Relaxed structures: Sr2ZrRuO6

In Sr2ZrRuO6, every Sr atom was replaced by Ca, Ba or Pb. Each began in the structure of Sr2ZrRuO6, and the atoms and the lattice relaxed within its symmetry.

Sr2ZrRuO6 (P4/mmm), spin-polarized, not the ground state, unstable to distortion according to a learned potential, relaxed in r2SCAN (VASP):
{"group": "P4/mmm", "cell": {"a": 4.055, "c": 8.088}, "sites": [["O", "2e", 0, 0.5, 0.5], ["O", "2f", 0, 0.5, 0], ["O", "2g", 0, 0, 0.2427], ["Ru", "1a", 0, 0, 0], ["Sr", "2h", 0.5, 0.5, 0.2392], ["Zr", "1b", 0, 0, 0.5]]}

Ca2ZrRuO6 (P4/mmm), spin-polarized, unstable to distortion according to a learned potential, relaxed in r2SCAN (VASP):
{"group": "P4/mmm", "cell": {"a": 4.012, "c": 8.009}, "sites": [["Ca", "2h", 0.5, 0.5, 0.2365], ["O", "2e", 0, 0.5, 0.5], ["O", "2f", 0, 0.5, 0], ["O", "2g", 0, 0, 0.2423], ["Ru", "1a", 0, 0, 0], ["Zr", "1b", 0, 0, 0.5]]}

Ba2ZrRuO6 (P4/mmm), spin-polarized, relaxed in PBEsol (VASP):
{"group": "P4/mmm", "cell": {"a": 4.084, "c": 8.166}, "sites": [["Ba", "2h", 0.5, 0.5, 0.241], ["O", "2e", 0, 0.5, 0.5], ["O", "2f", 0, 0.5, 0], ["O", "2g", 0, 0, 0.2429], ["Ru", "1a", 0, 0, 0], ["Zr", "1b", 0, 0, 0.5]]}

Pb2ZrRuO6 (P4/mmm), spin-polarized, unstable to distortion according to a learned potential, relaxed in r2SCAN (VASP):
{"group": "P4/mmm", "cell": {"a": 4.073, "c": 8.113}, "sites": [["O", "2e", 0, 0.5, 0.5], ["O", "2f", 0, 0.5, 0], ["O", "2g", 0, 0, 0.2416], ["Pb", "2h", 0.5, 0.5, 0.2393], ["Ru", "1a", 0, 0, 0], ["Zr", "1b", 0, 0, 0.5]]}

Ba2ZrRuO6 (P4/mmm), held on the lattice of Sr2ZrRuO6, spin-polarized, relaxed in r2SCAN (VASP):
{"group": "P4/mmm", "cell": {"a": 4.055, "c": 8.088}, "sites": [["Ba", "2h", 0.5, 0.5, 0.2417], ["O", "2e", 0, 0.5, 0.5], ["O", "2f", 0, 0.5, 0], ["O", "2g", 0, 0, 0.2431], ["Ru", "1a", 0, 0, 0], ["Zr", "1b", 0, 0, 0.5]]}

Ba2ZrRuO6 (P4/mmm), held on the lattice of Sr2ZrRuO6, spin-polarized, relaxed in PBEsol (VASP) (doubtful):
{"group": "P4/mmm", "cell": {"a": 4.016, "c": 8.072}, "sites": [["Ba", "2h", 0.5, 0.5, 0.2416], ["O", "2e", 0, 0.5, 0.5], ["O", "2f", 0, 0.5, 0], ["O", "2g", 0, 0, 0.2435], ["Ru", "1a", 0, 0, 0], ["Zr", "1b", 0, 0, 0.5]]}
